Computed properties of BaSrSb (P4/nmm)

BaSrSb was modelled from BaCaSb (P4/nmm) by replacing Ca by Sr.

The geometry is from PBEsol (420 eV cutoff) under symmetry constraints.

Computing times, on virtual CPUs of a shared AMD EPYC server
Method | k-points | One run
PBEsol | 8×8×5 | 36 s on 1 CPU
r2SCAN | 8×8×5 | 42 s on 1 CPU
HSE06 | 7×7×4 | 47 s on 6 CPUs
HSE12s+SOC | 7×7×4 | 3.7 min on 16 CPUs
One run is the wall time to compute the 6-atom cell from scratch, at fixed geometry with those k-points, plus any analysis of its bands, orbitals and charges, which differs between methods.

The plasma energy is the unscreened one, from the bands' slopes on the Fermi surface, which was sampled on a fine grid of its own, and not on the k-mesh. It is not the plasmon's energy, which is shifted by transitions between bands. Among metals that have been measured, Drude fits to optical data mostly come within 10% of such values for simple and noble metals. They are up to about 40% lower for transition metals and their compounds, and lower still for strongly correlated ones. The mean over directions is a root mean square, and can be far from the value in any one direction: here the values in the basal plane and along c differ by a factor of up to 1.5. The product ρλ of resistivity and mean free path follows from the Fermi surface alone, which was sampled on a fine grid of its own, and not on the k-mesh. It assumes one mean free path λ for all electrons, and gives neither ρ nor λ by itself. The smaller it is, the less resistivity a thin film's or wire's surfaces add. As a guide to real films it is rough: among metals that have been measured, fits to resistivity against thickness match it for some, and are larger for most, at times tenfold. The mean over directions is a harmonic one, and can be far from the value in any one direction: here the values in the basal plane and along c differ by a factor of up to 2.2.

The crystal is tetragonal (P4/nmm). Its primitive cell in JSON:
{"lattice_angstrom": [[5.0429, 0.0, 0.0], [0.0, 5.0429, 0.0], [0.0, 0.0, 9.1061]], "species": ["Sr", "Sr", "Sb", "Sb", "Ba", "Ba"], "fractional": [[0.0, 0.0, 0.0], [0.5, 0.5, 0.0], [0.5, 0.0, 0.7475], [0.0, 0.5, 0.2525], [0.5, 0.0, 0.3629], [0.0, 0.5, 0.6371]]}

At 0 K, PBEsol finds it unstable, with imaginary vibration at the zone centre (down to 38i cm⁻¹).

Property | PBEsol
Formation energy (eV/atom) | −0.822
Volume per atom (Å³) | 38.60
Drude plasma energy (mean over directions), in eV | 2.22
Resistivity times mean free path, ρλ (mean over directions), in 10⁻¹⁶ Ω m² | 21.6

It has no band gap in PBEsol. It has none in HSE06 or HSE12s+SOC either. The machine-learned potential PET-OMat-S disagrees on the volume per atom, giving 41.45 Å³.